Orthorhombic HfZrTi2S8 from first principles

HfZrTi2S8 was derived from HfZrTi2O8 (Cmm2; itself made from TiO2 by substitution) by replacing O by S.

How was it computed?
Structure relaxed by PBE in the program VASP. Also run on that structure: the hybrid HSE06 (VASP). Relaxed separately: the machine-learned potential SevenNet-0+D3(BJ).

Computing times, on virtual CPUs of a shared server
Method | k-points | One run
PBE (VASP) | 4×4×3 | 3.7 min on 1 CPU
revTPSS (VASP) | 4×4×3 | 6.9 min on 1 CPU
HSE06 (VASP) | 3×3×2 | 2.4 min on 12 CPUs
SevenNet-0+D3(BJ) | n/a | under 1 s on 1 CPU
One run is the wall time to compute the 12-atom cell from scratch, at fixed geometry with those k-points, plus any analysis of its bands, orbitals and charges, which differs between methods.

A machine-learned potential finds that this structure, once disturbed, distorts and gains at least 7 meV per atom. The HSE06 k-mesh misses a band edge, which was reached by a step of 0.18 eV along the PBE bands. The formation energy's elemental references include the S8 molecule.

Where are the atoms?
The crystal is orthorhombic (Cmm2). Its primitive cell in extended XYZ format, in Å:
12
Lattice="-4.2461 -4.2506 0 -4.2461 4.2506 0 0 0 -7.1551" pbc="T T T"
S -4.246 1.686 -5.283
S -1.677 0 -7.063
S -6.815 0 -7.063
S -4.246 -1.686 -5.283
S -4.246 1.654 -1.871
S -1.691 0 -3.678
S -6.801 0 -3.678
S -4.246 -1.654 -1.871
Ti 0 0 -5.278
Ti -4.246 0 -3.663
Zr 0 0 -1.762
Hf -4.246 0 -0.016

Hf has 6 S at 2.49 to 2.57 Å; Zr has 6 S at 2.50 to 2.60 Å; Ti has 6 S at 2.33 to 2.56 Å.

What does the calculation predict?
Band gap (eV): PBE gives 0.16, HSE06 gives 0.77
Formation energy (eV/atom): PBE gives −1.291, SevenNet-0+D3(BJ) gives −1.414
Volume per atom (Å³): PBE gives 21.52, SevenNet-0+D3(BJ) gives 20.81
Highest TO phonon at Γ (cm⁻¹): PBE gives 394, SevenNet-0+D3(BJ) gives 416

The PBE gap is so narrow that the bands may be crossed or inverted.

What is known of its stability?
At 0 K, PBE finds it unstable against strain.